Relaxed structures: ZrTi2O

The amount of W in ZrTi2O was varied, by putting it in place of one Zr atom (14-fold site) in cells of 32 and 16 atoms. In each cell the atoms and the lattice relaxed.

ZrTi2O (Cmmm), relaxed in r2SCAN (VASP):
{"group": "Cmmm", "cell": {"a": 4.904, "b": 8.109, "c": 6.066}, "sites": [["O", "4e", 0.25, 0.25, 0], ["Ti", "8n", 0, 0.3372, 0.2523], ["Zr", "2a", 0, 0, 0], ["Zr", "2d", 0, 0, 0.5]]}

ZrTi2O (Cmmm), relaxed in WC (SIESTA):
{"group": "Cmmm", "cell": {"a": 4.891, "b": 8.018, "c": 6.003}, "sites": [["O", "4e", 0.25, 0.25, 0], ["Ti", "8n", 0, 0.337, 0.2543], ["Zr", "2a", 0, 0, 0], ["Zr", "2d", 0, 0, 0.5]]}

W substituting for Zr (14-fold site) in ZrTi2O (Cmmm), 12.5% W, relaxed in PBE (VASP):
{"group": "Fmmm", "cell": {"a": 9.878, "b": 11.935, "c": 16.118}, "sites": [["O", "32p", 0.1249, 0.2494, 0.3758], ["Ti", "16m", 0, 0.1188, 0.336], ["Ti", "16m", 0, 0.1232, 0.1689], ["Ti", "32p", 0.2488, 0.1204, 0.4193], ["W", "4b", 0, 0, 0.5], ["Zr", "4a", 0, 0, 0], ["Zr", "8d", 0.25, 0, 0.25], ["Zr", "8f", 0.25, 0.25, 0.25], ["Zr", "8h", 0, 0.2473, 0.5]]}

W substituting for Zr (14-fold site) in ZrTi2O (Cmmm), 12.5% W, relaxed in r2SCAN (VASP):
{"group": "Fmmm", "cell": {"a": 9.82, "b": 11.912, "c": 16.104}, "sites": [["O", "32p", 0.1248, 0.2493, 0.3759], ["Ti", "16m", 0, 0.1189, 0.336], ["Ti", "16m", 0, 0.1237, 0.169], ["Ti", "32p", 0.2489, 0.1207, 0.4195], ["W", "4b", 0, 0, 0.5], ["Zr", "4a", 0, 0, 0], ["Zr", "8d", 0.25, 0, 0.25], ["Zr", "8f", 0.25, 0.25, 0.25], ["Zr", "8h", 0, 0.2475, 0.5]]}

W substituting for Zr (14-fold site) in ZrTi2O (Cmmm), 12.5% W, relaxed in WC (SIESTA):
{"group": "Fmmm", "cell": {"a": 9.789, "b": 11.817, "c": 15.942}, "sites": [["O", "32p", 0.1249, 0.2494, 0.3758], ["Ti", "16m", 0, 0.1186, 0.3358], ["Ti", "16m", 0, 0.1228, 0.169], ["Ti", "32p", 0.2488, 0.1201, 0.4194], ["W", "4b", 0, 0, 0.5], ["Zr", "4a", 0, 0, 0], ["Zr", "8d", 0.25, 0, 0.25], ["Zr", "8f", 0.25, 0.25, 0.25], ["Zr", "8h", 0, 0.2474, 0.5]]}

W substituting for Zr (14-fold site) in ZrTi2O (Cmmm), 25% W, relaxed in PBE (VASP):
{"group": "Immm", "cell": {"a": 4.914, "b": 8.038, "c": 11.786}, "sites": [["O", "8k", 0.25, 0.25, 0.25], ["Ti", "8l", 0, 0.3306, 0.1195], ["Ti", "8l", 0, 0.339, 0.3827], ["W", "2a", 0, 0, 0], ["Zr", "2c", 0, 0, 0.5], ["Zr", "4i", 0, 0, 0.2482]]}

W substituting for Zr (14-fold site) in ZrTi2O (Cmmm), 25% W, relaxed in r2SCAN (VASP):
{"group": "Immm", "cell": {"a": 4.881, "b": 8.036, "c": 11.75}, "sites": [["O", "8k", 0.25, 0.25, 0.25], ["Ti", "8l", 0, 0.3309, 0.1197], ["Ti", "8l", 0, 0.3392, 0.3827], ["W", "2a", 0, 0, 0], ["Zr", "2c", 0, 0, 0.5], ["Zr", "4i", 0, 0, 0.2485]]}

W substituting for Zr (14-fold site) in ZrTi2O (Cmmm), 25% W, relaxed in WC (SIESTA):
{"group": "Immm", "cell": {"a": 4.874, "b": 7.949, "c": 11.671}, "sites": [["O", "8k", 0.25, 0.25, 0.25], ["Ti", "8l", 0, 0.3312, 0.1191], ["Ti", "8l", 0, 0.3393, 0.3827], ["W", "2a", 0, 0, 0], ["Zr", "2c", 0, 0, 0.5], ["Zr", "4i", 0, 0, 0.2482]]}
